Relaxed structures: Ti3V2Si3

In Ti3V2Si3, one V atom in 8 was replaced by Cr or W. All runs used one cell of 32 atoms, in which the atoms and the lattice relaxed.

Ti3V2Si3 (P63/mcm), relaxed in PBEsol (VASP):
{"group": "P6_3/mcm", "cell": {"a": 7.273, "c": 4.891}, "sites": [["Si", "6g", 0, 0.3996, 0.25], ["Ti", "6g", 0, 0.2451, 0.75], ["V", "4d", "1/3", "2/3", 0]]}

Ti3V2Si3 (P63/mcm), relaxed in MS2 (GPAW):
{"group": "P6_3/mcm", "cell": {"a": 7.311, "c": 4.937}, "sites": [["Si", "6g", 0, 0.3986, 0.25], ["Ti", "6g", 0, 0.2459, 0.75], ["V", "4d", "1/3", "2/3", 0]]}

Cr substituting for V in Ti3V2Si3 (P63/mcm), 1 in 8, relaxed in PBEsol (VASP):
{"group": "P312", "cell": {"a": 7.26, "c": 9.754}, "sites": [["Cr", "1c", "1/3", "2/3", 0], ["Si", "6l", 0.0003, 0.3998, 0.3748], ["Si", "6l", 0.0022, 0.4021, 0.8777], ["Ti", "6l", 0.2441, 0.0014, 0.1253], ["Ti", "6l", 0.2452, 0.0001, 0.6258], ["V", "1d", "1/3", "2/3", 0.5], ["V", "1e", "2/3", "1/3", 0], ["V", "1f", "2/3", "1/3", 0.5], ["V", "2h", "1/3", "2/3", 0.2485], ["V", "2i", "2/3", "1/3", 0.2495]]}

W substituting for V in Ti3V2Si3 (P63/mcm), 1 in 8, relaxed in PBEsol (VASP):
{"group": "P312", "cell": {"a": 7.284, "c": 9.829}, "sites": [["Si", "6l", 0.3996, 0.0007, 0.3751], ["Si", "6l", 0.4, 0.0037, 0.872], ["Ti", "6l", 0.0004, 0.2453, 0.6242], ["Ti", "6l", 0.001, 0.2463, 0.1242], ["V", "1d", "1/3", "2/3", 0.5], ["V", "1e", "2/3", "1/3", 0], ["V", "1f", "2/3", "1/3", 0.5], ["V", "2h", "1/3", "2/3", 0.2538], ["V", "2i", "2/3", "1/3", 0.2507], ["W", "1c", "1/3", "2/3", 0]]}

W substituting for V in Ti3V2Si3 (P63/mcm), 1 in 8, relaxed in MS2 (GPAW):
{"group": "P312", "cell": {"a": 7.321, "c": 9.91}, "sites": [["Si", "6l", 0.3985, 0.0006, 0.3751], ["Si", "6l", 0.3989, 0.0029, 0.873], ["Ti", "6l", 0.0004, 0.2463, 0.6245], ["Ti", "6l", 0.0007, 0.2467, 0.1244], ["V", "1d", "1/3", "2/3", 0.5], ["V", "1e", "2/3", "1/3", 0], ["V", "1f", "2/3", "1/3", 0.5], ["V", "2h", "1/3", "2/3", 0.2535], ["V", "2i", "2/3", "1/3", 0.2503], ["W", "1c", "1/3", "2/3", 0]]}
